Relaxed structures from a DFT study of Bi on C's site in SiC (F-43m)

They can include metastable forms and reference structures, such as a clean host or a free molecule. Learned potentials proposed many of the starting structures, and made any amorphous part.

A periodic cell (BiC71Si72, charge +3), relaxed in r2SCAN:
144
Lattice="-8.7134 -6.535 6.535 -8.7134 -6.535 -6.535 8.7134 -6.535 6.535" pbc="T T T"
Si -6.278 -6.884 -4.088
C -7.632 -7.721 -3.174
C -5.417 -5.448 -3.229
Si -4.356 -10.902 -2.164
Si -10.883 -8.711 -2.181
Si -6.535 -8.793 -2.102
Si -4.316 -6.563 -2.129
Si -8.721 -6.542 -2.14
C -9.814 -11.984 -1.081
C -11.976 -9.798 -1.098
C -3.267 -9.805 -1.089
C -9.807 -7.633 -1.078
C -5.448 -7.639 -1.078
C -3.26 -5.439 -1.074
C -7.634 -9.844 -1.049
Si -8.721 -13.059 0.017
Si -4.365 -13.07 0.004
Si -10.893 -10.892 -0.002
Si -6.535 -10.911 0.019
Si -2.213 -10.876 0.021
Si -8.716 -8.727 0.011
Si -4.357 -8.719 0.011
Si -0.008 -8.679 -0.002
Si -6.538 -6.543 0.008
Si -2.175 -6.534 0.007
Si -4.371 -4.365 0.002
Si -2.233 -2.242 -0.022
C -9.814 -14.156 1.092
C -11.985 -11.985 1.089
C -7.627 -11.982 1.093
C -3.27 -11.982 1.092
Bi 1.116 -11.937 1.13
C -9.81 -9.809 1.094
C -5.441 -9.811 1.09
C -1.177 -9.713 1.093
C -7.623 -7.636 1.09
C -3.3 -7.592 1.083
C 1.084 -7.62 1.089
C -5.461 -5.441 1.088
C -1.078 -5.449 1.083
C -3.277 -3.283 1.098
C 1.09 -3.282 1.093
C -1.105 -1.115 1.112
Si -4.357 -15.239 2.174
Si -10.893 -13.076 2.183
Si -6.535 -13.055 2.164
Si -2.213 -13.055 2.199
Si -13.053 -10.902 2.17
Si -8.719 -10.908 2.167
Si -4.362 -10.887 2.187
Si -10.899 -8.727 2.168
Si -6.528 -8.722 2.168
Si 2.164 -8.687 2.18
Si -2.247 -8.644 2.191
Si -8.704 -6.542 2.164
Si -4.371 -6.52 2.171
Si -0.003 -6.532 2.188
Si -2.16 -4.369 2.168
Si 2.176 -4.375 2.195
Si 0.013 -2.23 2.2
Si -0.318 -10.615 2.458
C -7.633 -14.124 3.23
C -7.612 -9.829 3.245
C -3.241 -5.451 3.234
C -11.976 -14.173 3.275
C -3.268 -14.163 3.27
C -9.81 -11.98 3.265
C -5.441 -11.983 3.263
C -11.988 -9.805 3.269
C -3.28 -9.794 3.279
C 1.085 -9.738 3.336
C -9.798 -7.633 3.263
C -5.446 -7.63 3.259
C -1.098 -7.614 3.277
C 3.263 -7.623 3.272
C 1.084 -5.451 3.279
C -1.091 -3.28 3.273
C 3.271 -3.287 3.282
C -1.177 -11.982 3.36
Si -6.535 -15.177 4.283
Si -8.716 -13.064 4.347
Si -10.9 -10.906 4.347
Si -8.721 -8.785 4.289
Si 4.337 -8.725 4.349
Si -6.519 -6.528 4.311
Si -4.293 -4.348 4.285
Si -10.883 -15.255 4.363
Si -4.358 -13.063 4.356
Si -6.528 -10.907 4.352
Si -2.247 -10.884 4.429
Si 2.163 -10.894 4.387
Si -4.367 -8.711 4.364
Si -0.016 -8.654 4.419
Si -2.183 -6.529 4.362
Si 2.173 -6.531 4.369
Si -0.005 -4.373 4.372
C -9.812 -18.497 5.433
C -7.631 -16.246 5.354
C -9.807 -14.152 5.441
C -5.447 -14.151 5.436
C -7.622 -11.984 5.439
C -9.8 -9.81 5.441
C -5.446 -9.816 5.444
C -7.601 -7.67 5.405
C -3.27 -7.63 5.445
C 5.443 -7.63 5.444
C -5.364 -5.45 5.356
C -3.299 -11.991 5.482
C 1.084 -11.986 5.454
C -1.098 -9.797 5.46
C 3.262 -9.802 5.451
C 1.089 -7.598 5.476
C 3.271 -5.452 5.452
Si -6.275 -17.159 6.195
Si -9.014 -6.872 6.21
Si -4.314 -15.2 6.513
Si -6.538 -13.067 6.532
Si -2.172 -13.066 6.541
Si -8.705 -10.911 6.532
Si -0.001 -10.886 6.543
Si -6.519 -8.765 6.545
Si -2.182 -8.713 6.545
Si 2.173 -8.705 6.544
Si -4.33 -6.543 6.532
Si -4.37 -10.905 6.554
C -5.41 -16.294 7.625
C -3.256 -14.147 7.633
C -5.459 -11.986 7.636
C -1.076 -11.991 7.624
C -3.24 -9.841 7.623
C 1.085 -9.795 7.624
C -5.365 -7.719 7.623
C 3.271 -7.621 7.622
Si -4.369 -13.075 8.709
Si -2.158 -10.907 8.706
Si 2.176 -10.879 8.7
Si -4.292 -8.79 8.726
Si -0.004 -8.702 8.702
C -3.273 -11.977 9.794
C 1.091 -11.981 9.793
C -1.09 -9.802 9.796
C 3.271 -9.792 9.788
Si -2.231 -13.099 10.835
Si 0.015 -10.874 10.848

A periodic cell (BiC71Si72, charge +2, atomic moments summing to 0.7 μB), relaxed in r2SCAN:
144
Lattice="-8.7134 -6.535 6.535 -8.7134 -6.535 -6.535 8.7134 -6.535 6.535" pbc="T T T"
Si -6.272 -6.847 -4.086
C -7.627 -7.714 -3.181
C -5.391 -5.449 -3.207
Si -10.88 -8.711 -2.182
Si -6.533 -8.784 -2.109
Si -4.307 -6.552 -2.123
Si -8.716 -6.54 -2.146
C -9.81 -11.982 -1.082
C -5.438 -11.985 -1.083
C -11.972 -9.796 -1.098
C -7.63 -9.841 -1.052
C -3.265 -9.803 -1.09
C -9.802 -7.631 -1.08
C -5.443 -7.637 -1.077
C -3.249 -5.441 -1.066
Si -8.717 -13.058 0.016
Si -10.892 -10.891 -0.002
Si -6.531 -10.909 0.017
Si -2.203 -10.883 0.009
Si -8.715 -8.726 0.01
Si -4.354 -8.718 0.009
Si -0.003 -8.684 -0.002
Si -6.537 -6.543 0.007
Si -2.168 -6.531 0.011
Si -4.368 -4.367 0.005
Si -2.228 -2.238 -0.014
C -9.81 -14.155 1.092
C -5.438 -14.155 1.088
C -11.983 -11.983 1.09
C -7.624 -11.982 1.092
C -3.265 -11.982 1.091
Bi 1.106 -11.958 1.114
C -9.809 -9.809 1.091
C -5.438 -9.81 1.09
C -1.17 -9.718 1.092
C -7.622 -7.635 1.09
C -3.294 -7.593 1.085
C 1.089 -7.62 1.089
C -5.461 -5.444 1.089
C -1.072 -5.447 1.086
C -3.282 -3.29 1.095
C 1.092 -3.277 1.091
C -1.134 -1.143 1.099
Si -10.893 -13.075 2.183
Si -6.531 -13.056 2.164
Si -2.203 -13.064 2.19
Si -13.05 -10.897 2.176
Si -8.716 -10.907 2.166
Si -4.355 -10.888 2.184
Si -10.895 -8.722 2.171
Si -6.529 -8.724 2.169
Si 2.173 -8.688 2.181
Si -2.238 -8.649 2.189
Si -8.705 -6.543 2.169
Si -4.369 -6.521 2.171
Si 0.003 -6.531 2.187
Si -2.16 -4.366 2.167
Si 2.177 -4.368 2.191
Si 0.008 -2.217 2.191
Si -0.29 -10.617 2.455
C -7.63 -14.125 3.232
C -7.614 -9.833 3.239
C -3.24 -5.45 3.236
C -11.973 -14.171 3.277
C -3.265 -14.162 3.27
C -9.809 -11.981 3.264
C -5.437 -11.982 3.263
C -11.983 -9.803 3.269
C -3.276 -9.794 3.278
C 1.089 -9.729 3.344
C -9.8 -7.633 3.26
C -5.445 -7.629 3.259
C -1.093 -7.613 3.278
C 3.267 -7.621 3.272
C 1.089 -5.449 3.278
C -1.088 -3.278 3.272
C 3.273 -3.283 3.28
C -1.169 -11.981 3.354
Si -6.533 -15.182 4.289
Si -8.714 -13.063 4.347
Si -6.528 -10.904 4.349
Si -8.714 -8.779 4.293
Si -6.524 -6.534 4.321
Si -4.295 -4.349 4.291
Si -10.88 -15.254 4.363
Si -4.354 -13.063 4.355
Si -10.895 -10.902 4.351
Si -2.238 -10.884 4.423
Si 2.173 -10.891 4.385
Si -4.365 -8.71 4.362
Si -0.006 -8.653 4.419
Si 4.345 -8.721 4.351
Si -2.18 -6.529 4.361
Si 2.179 -6.529 4.368
Si -0.002 -4.369 4.37
Si 4.36 -4.366 4.365
C -7.627 -16.252 5.359
C -9.802 -14.152 5.442
C -5.443 -14.149 5.436
C -7.621 -11.983 5.438
C -9.8 -9.812 5.439
C -5.444 -9.813 5.443
C -7.611 -7.69 5.383
C -3.267 -7.628 5.445
C 5.443 -7.632 5.44
C -5.366 -5.447 5.361
C -3.294 -11.988 5.479
C 1.089 -11.984 5.452
C -1.094 -9.795 5.459
C 3.267 -9.801 5.452
C 1.094 -7.594 5.479
Si -6.271 -17.157 6.226
Si -8.987 -6.835 6.24
Si -4.307 -15.195 6.521
Si -6.537 -13.066 6.53
Si -2.167 -13.062 6.541
Si -8.705 -10.904 6.53
Si 0.003 -10.885 6.542
Si -6.524 -8.753 6.539
Si -2.18 -8.712 6.544
Si 2.18 -8.704 6.544
Si -4.332 -6.54 6.533
Si 4.357 -6.537 6.535
Si -4.369 -10.901 6.551
C -5.39 -16.278 7.624
C -3.248 -14.139 7.631
C -5.46 -11.983 7.63
C -1.072 -11.986 7.624
C -3.24 -9.837 7.622
C 1.089 -9.795 7.624
C -5.366 -7.712 7.625
Si -4.368 -13.069 8.706
Si -2.16 -10.906 8.707
Si 2.177 -10.882 8.704
Si -4.295 -8.781 8.723
Si -0.002 -8.703 8.704
Si 4.36 -8.707 8.708
C -3.281 -11.978 9.783
C 1.092 -11.982 9.796
C -1.088 -9.801 9.796
C 3.273 -9.793 9.79
Si -2.228 -13.087 10.835
Si 0.009 -10.882 10.856
C -1.132 -11.974 11.931

A periodic cell (BiC35Si36, charge +3), relaxed in HSE06:
72
Lattice="0 -4.3567 8.7134 8.7134 0 4.3567 -4.3567 8.7134 0" pbc="T T T"
Bi 1.145 1.131 1.138
C -1.179 3.363 1.081
Si -2.245 4.423 2.191
Si 0.062 6.462 2.177
Si -0.343 2.444 2.43
Si 2.45 -0.329 2.452
C 3.326 1.083 3.316
C 1.103 3.302 3.288
C -1.086 5.442 3.282
C 3.268 5.439 3.266
C 1.105 7.616 3.27
C 1.086 -1.172 3.361
C -1.173 1.097 3.358
Si 2.148 6.478 4.333
Si -0.003 0.009 4.383
Si 4.411 -0.003 4.404
Si 2.185 2.183 4.364
Si 6.498 2.205 4.37
Si -0.01 4.379 4.394
Si 4.354 4.352 4.36
Si -2.174 6.482 4.429
C 3.286 -1.089 5.45
C 1.084 1.125 5.414
C 3.273 3.269 5.441
C 1.129 5.438 5.439
C 5.408 5.475 5.446
C 5.463 1.106 5.468
C -1.095 3.271 5.456
C -3.277 5.418 5.481
C 3.251 7.629 5.473
Si 0.005 -2.16 6.502
Si 2.187 0.071 6.469
Si -0.001 2.185 6.534
Si 4.36 2.197 6.539
Si 2.195 4.344 6.542
Si -2.169 4.363 6.524
Si 0.068 6.54 6.49
Si 6.512 0.03 6.56
Si 4.355 6.52 6.56
C 1.085 -1.003 7.527
C -1.002 5.44 7.539
C 5.454 -1.083 7.621
C -1.094 1.094 7.616
C 3.279 1.097 7.612
C -3.254 3.263 7.635
C 1.095 3.26 7.617
C 5.436 3.283 7.638
C 3.259 5.446 7.631
Si 2.437 -1.917 8.371
Si 6.538 -2.17 8.707
Si 0.001 0.024 8.701
Si 4.391 0.036 8.693
Si -2.169 2.145 8.734
Si 2.182 2.17 8.696
Si 0.023 4.343 8.7
Si 4.346 4.363 8.721
Si 6.479 2.198 8.774
C 5.433 -3.26 9.78
C 3.318 -1.062 9.8
C 7.612 -1.085 9.801
C 1.124 1.056 9.787
C 5.433 1.092 9.836
C -1.001 3.175 9.803
C 3.258 3.266 9.804
Si 2.123 4.346 10.832
Si 4.377 -2.188 10.887
Si 2.185 -0.006 10.867
Si 6.535 -0.005 10.902
Si 4.319 2.13 10.851
C 7.587 -3.234 11.952
C 5.435 -1.086 11.977
Si 4.01 4.052 12.742

A periodic cell (BiC35Si36, charge +2, net moment 1 μB), relaxed in HSE06:
72
Lattice="0 -4.3567 8.7134 8.7134 0 4.3567 -4.3567 8.7134 0" pbc="T T T"
Bi 1.117 1.113 1.115
C -1.172 3.358 1.084
Si -2.24 4.419 2.188
Si 0.057 6.468 2.177
Si 2.449 -0.301 2.45
Si -0.305 2.449 2.436
C 3.337 1.086 3.328
C 1.098 3.326 3.31
C -1.089 5.443 3.283
C 3.266 5.44 3.264
C 1.099 7.613 3.267
C 1.087 -1.167 3.356
C -1.162 1.098 3.352
Si 2.15 6.484 4.344
Si -0.001 0.009 4.38
Si 4.416 0 4.405
Si 2.186 2.191 4.362
Si 6.508 2.197 4.364
Si -0.006 4.386 4.403
Si 4.352 4.357 4.357
Si -2.176 6.484 4.425
C 3.284 -1.087 5.448
C 1.087 1.126 5.415
C 3.275 3.272 5.444
C 1.114 5.438 5.447
C 5.409 5.475 5.446
C 5.471 1.105 5.472
C -1.094 3.271 5.455
C -3.279 5.416 5.479
C 3.218 7.592 5.46
Si -0.001 -2.17 6.51
Si 2.187 0.066 6.472
Si -0.002 2.185 6.533
Si 4.363 2.196 6.539
Si 2.19 4.348 6.541
Si -2.178 4.353 6.529
Si 0.06 6.539 6.495
Si 6.524 0.02 6.555
Si 4.346 6.525 6.553
C 1.087 -1.008 7.532
C -1.015 5.441 7.543
C 5.454 -1.083 7.621
C -1.092 1.092 7.616
C 3.279 1.097 7.611
C -3.267 3.221 7.595
C 1.093 3.259 7.617
C 5.438 3.282 7.637
C 3.259 5.445 7.633
Si 2.438 -1.914 8.405
Si 6.535 -2.172 8.708
Si 0.002 0.021 8.703
Si 4.4 0.04 8.698
Si -2.177 2.151 8.724
Si 2.182 2.171 8.698
Si 0.013 4.346 8.698
Si 4.343 4.358 8.722
Si 6.486 2.194 8.769
C 5.424 -3.263 9.774
C 7.615 -1.087 9.8
C 3.332 -1.043 9.797
C 1.123 1.057 9.788
C 5.441 1.089 9.821
C -1.009 3.179 9.802
C 3.256 3.261 9.801
Si 2.124 4.35 10.835
Si 4.377 -2.183 10.885
Si 2.19 -0.001 10.876
Si 6.536 -0.003 10.898
Si 4.333 2.132 10.854
C 7.561 -3.251 11.926
C 5.439 -1.084 11.979
Si 4.056 4.084 12.782

A periodic cell (BiC35Si36, charge +1), relaxed in HSE06:
72
Lattice="0 -4.3567 8.7134 8.7134 0 4.3567 -4.3567 8.7134 0" pbc="T T T"
Bi 1.09 1.088 1.091
C -1.164 3.353 1.088
Si -2.234 4.415 2.186
Si 0.047 6.473 2.176
Si 2.443 -0.264 2.443
Si -0.257 2.451 2.437
C -1.15 1.1 3.345
C 3.349 1.091 3.34
C 1.095 3.35 3.333
C -1.092 5.444 3.284
C 3.264 5.437 3.262
C 1.092 7.609 3.264
C 1.088 -1.161 3.35
Si 0.001 0.009 4.376
Si 4.42 0.003 4.405
Si 2.188 2.198 4.362
Si 6.521 2.189 4.359
Si -0.005 4.393 4.414
Si 4.353 4.362 4.355
Si -2.179 6.488 4.42
Si 2.146 6.481 4.352
C 3.284 -1.086 5.449
C 1.089 1.125 5.417
C 3.277 3.275 5.448
C 5.412 5.475 5.447
C 3.191 7.558 5.448
C 5.479 1.102 5.475
C -1.096 3.272 5.456
C -3.279 5.416 5.478
C 1.096 5.438 5.458
Si -0.008 -2.179 6.52
Si 6.538 0.011 6.548
Si 2.186 0.059 6.478
Si -0.003 2.185 6.532
Si 4.368 2.195 6.538
Si -2.189 4.345 6.537
Si 2.184 4.353 6.542
Si 0.053 6.539 6.503
Si 4.339 6.532 6.544
C 1.089 -1.012 7.539
C -1.028 5.444 7.549
C 5.456 -1.083 7.62
C -1.09 1.092 7.617
C 3.28 1.097 7.609
C -3.279 3.185 7.56
C 1.09 3.259 7.618
C 5.44 3.282 7.636
C 3.26 5.445 7.634
Si 2.436 -1.913 8.448
Si 6.532 -2.174 8.709
Si 0.002 0.018 8.704
Si 4.409 0.043 8.699
Si -2.186 2.159 8.713
Si 2.181 2.17 8.698
Si 0.003 4.35 8.696
Si 4.343 4.355 8.723
Si 6.496 2.192 8.763
C 5.415 -3.266 9.769
C 7.618 -1.088 9.801
C 3.348 -1.021 9.796
C 1.119 1.058 9.79
C 5.451 1.086 9.803
C -1.018 3.186 9.801
C 3.252 3.255 9.795
Si 2.121 4.351 10.834
Si 4.376 -2.176 10.885
Si 2.192 0.002 10.882
Si 6.537 0.001 10.893
Si 4.342 2.128 10.85
C 7.54 -3.267 11.904
C 5.445 -1.082 11.981
Si 4.088 4.099 12.809

A periodic cell (BiC35Si36, net moment 1 μB), relaxed in HSE06:
72
Lattice="0 -4.3567 8.7134 8.7134 0 4.3567 -4.3567 8.7134 0" pbc="T T T"
Bi 1.093 1.075 1.092
C -1.163 3.353 1.086
Si -2.23 4.411 2.19
Si 0.045 6.478 2.182
Si -0.26 2.456 2.441
Si 2.456 -0.278 2.457
C 1.083 -1.161 3.35
C -1.149 1.099 3.347
C 3.349 1.096 3.341
C 1.098 3.349 3.333
C -1.092 5.444 3.283
C 3.264 5.436 3.262
C 1.092 7.61 3.264
Si 2.148 6.486 4.347
Si -0.001 0.007 4.372
Si 4.416 0 4.4
Si 2.19 2.203 4.357
Si 6.525 2.193 4.355
Si -0.007 4.388 4.407
Si 4.35 4.359 4.351
Si -2.176 6.494 4.415
C 3.282 -1.085 5.449
C 1.09 1.125 5.418
C 5.413 5.475 5.447
C 5.481 1.103 5.476
C -1.095 3.272 5.458
C 3.277 3.276 5.45
C -3.278 5.417 5.478
C 1.094 5.439 5.456
C 3.192 7.557 5.451
Si -0.009 -2.176 6.524
Si 2.188 0.054 6.484
Si -0.005 2.188 6.535
Si 4.367 2.198 6.541
Si -2.186 4.343 6.543
Si 2.185 4.351 6.545
Si 0.049 6.545 6.506
Si 4.338 6.536 6.547
Si 6.544 0.009 6.552
C 1.085 -1.014 7.541
C -1.029 5.443 7.547
C 5.458 -1.082 7.619
C -1.09 1.091 7.617
C 3.279 1.1 7.609
C -3.277 3.185 7.56
C 1.09 3.26 7.618
C 5.439 3.281 7.636
C 3.26 5.444 7.634
Si 2.44 -1.908 8.442
Si 6.532 -2.17 8.706
Si 0 0.013 8.702
Si 4.406 0.041 8.695
Si -2.185 2.165 8.71
Si 2.181 2.174 8.695
Si -0.003 4.347 8.693
Si 4.341 4.353 8.72
Si 6.498 2.196 8.76
C 5.413 -3.266 9.769
C 7.618 -1.088 9.8
C 3.348 -1.02 9.796
C 1.119 1.058 9.79
C 5.451 1.086 9.803
C -1.018 3.184 9.797
C 3.252 3.256 9.792
Si 2.124 4.348 10.839
Si 4.372 -2.171 10.889
Si 2.194 -0.003 10.886
Si 6.539 -0.003 10.896
Si 4.339 2.132 10.854
C 7.541 -3.265 11.903
C 5.446 -1.083 11.981
Si 4.08 4.09 12.801

A periodic cell (BiC35Si36, charge -1), relaxed in HSE06:
72
Lattice="0 -4.3567 8.7134 8.7134 0 4.3567 -4.3567 8.7134 0" pbc="T T T"
Bi 1.095 1.071 1.09
C -1.162 3.352 1.084
Si -2.225 4.406 2.195
Si 0.041 6.485 2.189
Si -0.262 2.461 2.443
Si 2.476 -0.297 2.477
C 1.077 -1.16 3.349
C -1.148 1.099 3.347
C 3.348 1.102 3.341
C 1.101 3.348 3.331
C -1.091 5.442 3.283
C 3.264 5.435 3.261
C 1.093 7.61 3.264
Si 4.348 4.356 4.348
Si 2.151 6.492 4.341
Si -0.003 0.006 4.367
Si 4.41 -0.006 4.393
Si 2.192 2.207 4.354
Si 6.528 2.197 4.351
Si -0.009 4.382 4.402
Si -2.172 6.503 4.408
C 1.092 1.124 5.42
C 5.413 5.474 5.448
C 3.281 -1.085 5.452
C 5.482 1.102 5.475
C -1.095 3.271 5.46
C 3.276 3.276 5.452
C -3.276 5.418 5.477
C 1.093 5.44 5.454
C 3.193 7.556 5.454
Si -0.011 -2.172 6.528
Si 2.19 0.048 6.493
Si -0.006 2.191 6.539
Si 4.367 2.201 6.543
Si -2.184 4.341 6.547
Si 2.185 4.35 6.547
Si 0.047 6.55 6.51
Si 6.548 0.006 6.555
Si 4.337 6.54 6.551
C 1.081 -1.017 7.543
C -1.031 5.442 7.546
C 5.46 -1.081 7.618
C -1.09 1.09 7.617
C 3.279 1.103 7.609
C -3.275 3.186 7.56
C 1.09 3.261 7.619
C 5.438 3.281 7.636
C 3.26 5.443 7.634
Si 2.444 -1.903 8.437
Si 6.532 -2.167 8.703
Si -0.003 0.009 8.699
Si 4.401 0.038 8.69
Si -2.183 2.169 8.706
Si 2.181 2.178 8.692
Si -0.009 4.344 8.689
Si 4.34 4.351 8.717
Si 6.501 2.2 8.757
C 5.412 -3.266 9.77
C 7.618 -1.088 9.799
C 3.347 -1.02 9.796
C 1.118 1.06 9.792
C 5.449 1.088 9.801
C -1.019 3.182 9.792
C 3.252 3.256 9.789
Si 2.127 4.345 10.844
Si 4.368 -2.166 10.892
Si 2.196 -0.008 10.889
Si 6.54 -0.005 10.898
Si 4.337 2.137 10.858
C 7.542 -3.261 11.903
C 5.447 -1.083 11.981
Si 4.067 4.079 12.789

A periodic cell (BiC35Si36, charge +4, net moment 1 μB), relaxed in HSE06:
72
Lattice="0 -4.3567 8.7134 8.7134 0 4.3567 -4.3567 8.7134 0" pbc="T T T"
Bi 1.135 1.14 1.123
C -1.156 3.34 1.084
Si -2.245 4.414 2.195
Si 0.059 6.468 2.179
Si 2.487 -0.351 2.488
Si -0.36 2.448 2.485
C 1.074 -1.14 3.329
C 3.296 1.099 3.288
C 1.1 3.301 3.289
C -1.089 5.448 3.277
C 3.266 5.442 3.265
C 1.099 7.621 3.265
C -1.186 1.087 3.368
Si 2.144 6.475 4.331
Si -0.012 0.012 4.394
Si 4.412 -0.005 4.403
Si 2.178 2.189 4.378
Si 6.499 2.199 4.371
Si 4.351 4.348 4.357
Si -0.013 4.383 4.399
Si -2.17 6.484 4.425
C 3.282 -1.084 5.441
C 1.078 1.12 5.424
C 3.272 3.268 5.442
C 1.129 5.436 5.434
C 5.414 5.465 5.441
C 5.454 1.108 5.462
C -1.095 3.27 5.454
C -3.278 5.426 5.469
C 3.245 7.622 5.471
Si 0.007 -2.165 6.504
Si 2.192 0.068 6.477
Si -0.003 2.186 6.54
Si 4.355 2.199 6.54
Si 2.196 4.345 6.541
Si -2.167 4.365 6.516
Si 0.076 6.542 6.481
Si 4.349 6.51 6.548
Si 6.505 0.025 6.556
C -0.991 5.438 7.528
C 5.451 -1.084 7.62
C 1.086 -1.023 7.55
C -1.092 1.091 7.621
C 3.278 1.096 7.615
C -3.248 3.261 7.627
C 1.097 3.261 7.617
C 5.436 3.279 7.639
C 3.261 5.448 7.629
Si 2.489 -1.91 8.361
Si 6.543 -2.168 8.705
Si 0.003 0.023 8.706
Si 4.396 0.041 8.693
Si -2.176 2.138 8.726
Si 2.183 2.175 8.695
Si 0.035 4.353 8.693
Si 4.343 4.363 8.716
Si 6.469 2.196 8.783
C 5.44 -3.255 9.782
C 3.316 -1.057 9.805
C 7.615 -1.089 9.806
C 1.116 1.067 9.786
C 5.433 1.085 9.842
C -1.028 3.209 9.789
C 3.261 3.267 9.805
Si 4.319 2.126 10.848
Si 2.128 4.346 10.83
Si 4.389 -2.177 10.882
Si 2.182 0.002 10.871
Si 6.538 -0.008 10.907
C 7.604 -3.236 11.969
C 5.439 -1.088 11.982
Si 4.005 4.021 12.731

A periodic cell (BiC35Si36, charge +3, net moment 2 μB), relaxed in HSE06:
72
Lattice="0 -4.3567 8.7134 8.7134 0 4.3567 -4.3567 8.7134 0" pbc="T T T"
Bi 1.091 1.121 1.092
C -1.148 3.331 1.088
Si -2.238 4.409 2.192
Si 0.051 6.474 2.18
Si 2.485 -0.311 2.486
Si -0.313 2.447 2.486
C 1.077 -1.134 3.322
C 3.318 1.102 3.31
C 1.097 3.325 3.315
C -1.092 5.448 3.277
C 3.264 5.439 3.263
C 1.092 7.617 3.262
C -1.173 1.09 3.36
Si 2.145 6.478 4.338
Si -0.01 0.012 4.391
Si 4.418 -0.002 4.405
Si 2.181 2.195 4.378
Si 6.51 2.191 4.365
Si -0.01 4.39 4.409
Si 4.351 4.353 4.355
Si -2.172 6.488 4.42
C 3.281 -1.084 5.443
C 1.082 1.119 5.426
C 3.275 3.272 5.447
C 1.114 5.437 5.443
C 5.417 5.465 5.441
C 5.465 1.106 5.468
C -1.095 3.27 5.454
C -3.28 5.426 5.467
C 3.214 7.585 5.456
Si -0.001 -2.174 6.511
Si 2.191 0.061 6.483
Si -0.003 2.186 6.539
Si 4.36 2.196 6.54
Si 2.191 4.349 6.541
Si -2.177 4.355 6.521
Si 0.069 6.541 6.487
Si 4.343 6.516 6.54
Si 6.519 0.015 6.552
C -1.005 5.44 7.533
C 5.452 -1.084 7.62
C 1.087 -1.031 7.557
C -1.089 1.09 7.622
C 3.278 1.095 7.614
C -3.265 3.22 7.585
C 1.094 3.261 7.617
C 5.438 3.279 7.638
C 3.262 5.447 7.63
Si 2.487 -1.912 8.401
Si 6.539 -2.17 8.706
Si 0.004 0.02 8.708
Si 4.405 0.045 8.696
Si -2.185 2.146 8.715
Si 2.182 2.175 8.696
Si 0.025 4.356 8.69
Si 4.342 4.358 8.717
Si 6.478 2.193 8.777
C 5.43 -3.259 9.775
C 7.618 -1.089 9.805
C 3.332 -1.037 9.802
C 1.112 1.068 9.788
C 5.441 1.084 9.826
C -1.04 3.216 9.79
C 3.257 3.261 9.799
Si 4.329 2.127 10.848
Si 2.126 4.348 10.83
Si 4.388 -2.172 10.882
Si 2.185 0.005 10.878
Si 6.538 -0.004 10.901
C 7.57 -3.254 11.934
C 5.445 -1.086 11.983
Si 4.047 4.057 12.77

A periodic cell (BiC35Si36, charge +3), relaxed in DD-RSH-CAM:
72
Lattice="0 -4.3567 8.7134 8.7134 0 4.3567 -4.3567 8.7134 0" pbc="T T T"
Bi 1.147 1.131 1.139
C -1.18 3.364 1.08
Si -2.246 4.423 2.19
Si 0.062 6.462 2.177
Si -0.347 2.447 2.433
Si 2.453 -0.331 2.455
C 3.328 1.084 3.318
C 1.105 3.302 3.288
C -1.087 5.442 3.282
C 3.268 5.439 3.266
C 1.104 7.616 3.27
C 1.085 -1.173 3.362
C -1.174 1.096 3.36
Si 2.148 6.478 4.332
Si -0.003 0.009 4.383
Si 4.412 -0.003 4.405
Si 2.186 2.183 4.364
Si 6.498 2.204 4.37
Si -0.01 4.379 4.394
Si 4.354 4.352 4.36
Si -2.174 6.482 4.429
C 3.286 -1.089 5.45
C 1.084 1.126 5.414
C 3.273 3.269 5.441
C 1.129 5.438 5.439
C 5.408 5.475 5.446
C 5.464 1.106 5.468
C -1.095 3.27 5.456
C -3.277 5.417 5.481
C 3.251 7.629 5.474
Si 0.005 -2.16 6.502
Si 2.187 0.071 6.468
Si -0.001 2.185 6.534
Si 4.36 2.197 6.539
Si 2.195 4.344 6.542
Si -2.169 4.363 6.524
Si 0.068 6.54 6.49
Si 6.512 0.03 6.56
Si 4.355 6.52 6.56
C 1.084 -1.002 7.526
C -1.001 5.439 7.538
C 5.454 -1.084 7.621
C -1.095 1.094 7.615
C 3.278 1.097 7.612
C -3.253 3.263 7.636
C 1.095 3.26 7.617
C 5.436 3.283 7.638
C 3.259 5.447 7.631
Si 2.439 -1.914 8.368
Si 6.539 -2.169 8.707
Si 0.001 0.024 8.701
Si 4.391 0.036 8.693
Si -2.169 2.146 8.735
Si 2.181 2.17 8.696
Si 0.022 4.344 8.7
Si 4.346 4.363 8.72
Si 6.479 2.198 8.775
C 5.432 -3.259 9.78
C 3.319 -1.061 9.802
C 7.612 -1.085 9.801
C 1.125 1.056 9.787
C 5.433 1.092 9.837
C -1 3.174 9.803
C 3.258 3.267 9.803
Si 2.122 4.346 10.831
Si 4.378 -2.188 10.887
Si 2.184 -0.006 10.867
Si 6.535 -0.004 10.902
Si 4.318 2.129 10.851
C 7.586 -3.233 11.951
C 5.435 -1.086 11.977
Si 4.008 4.051 12.74
